Relaxed structures: Tl2In2IClBr2

A uniaxial stress strained Tl2In2IClBr2 along [110]. Positive strain is tensile. Indices refer to the conventional cell of the ordered crystal (P4mm). The atoms and the rest of the lattice relaxed, so that the only stress is the imposed one.

Tl2In2IClBr2 (P4mm), -1.2% uniaxial strain along [110], relaxed in PBE:
{"group": "Cmm2", "cell": {"a": 8.062, "b": 8.186, "c": 8.515}, "sites": [["Br", "2a", 0, 0, 0.2927], ["Br", "2b", 0, 0.5, 0.2533], ["Cl", "2a", 0, 0, 0.8219], ["I", "2b", 0, 0.5, 0.7411], ["In", "4c", 0.25, 0.25, 0.4652], ["Tl", "4c", 0.25, 0.25, 0.9803]]}

Tl2In2IClBr2 (P4mm), -2.4% uniaxial strain along [110], relaxed in PBE:
{"group": "Cmm2", "cell": {"a": 7.964, "b": 8.211, "c": 8.54}, "sites": [["Br", "2a", 0, 0, 0.2913], ["Br", "2b", 0, 0.5, 0.2535], ["Cl", "2a", 0, 0, 0.8208], ["I", "2b", 0, 0.5, 0.7411], ["In", "4c", 0.25, 0.25, 0.4657], ["Tl", "4c", 0.25, 0.25, 0.9809]]}

Tl2In2IClBr2 (P4mm), -3.6% uniaxial strain along [110], relaxed in PBE:
{"group": "Cmm2", "cell": {"a": 7.866, "b": 8.237, "c": 8.566}, "sites": [["Br", "2a", 0, 0, 0.2901], ["Br", "2b", 0, 0.5, 0.2536], ["Cl", "2a", 0, 0, 0.8201], ["I", "2b", 0, 0.5, 0.741], ["In", "4c", 0.25, 0.25, 0.4661], ["Tl", "4c", 0.25, 0.25, 0.9815]]}

Tl2In2IClBr2 (P4mm), -3.6% uniaxial strain along [110], other dimensions held, relaxed in PBE:
{"group": "Cmm2", "cell": {"a": 7.866, "b": 8.16, "c": 8.49}, "sites": [["Br", "2a", 0, 0, 0.287], ["Br", "2b", 0, 0.5, 0.2523], ["Cl", "2a", 0, 0, 0.8146], ["I", "2b", 0, 0.5, 0.7407], ["In", "4c", 0.25, 0.25, 0.469], ["Tl", "4c", 0.25, 0.25, 0.9836]]}
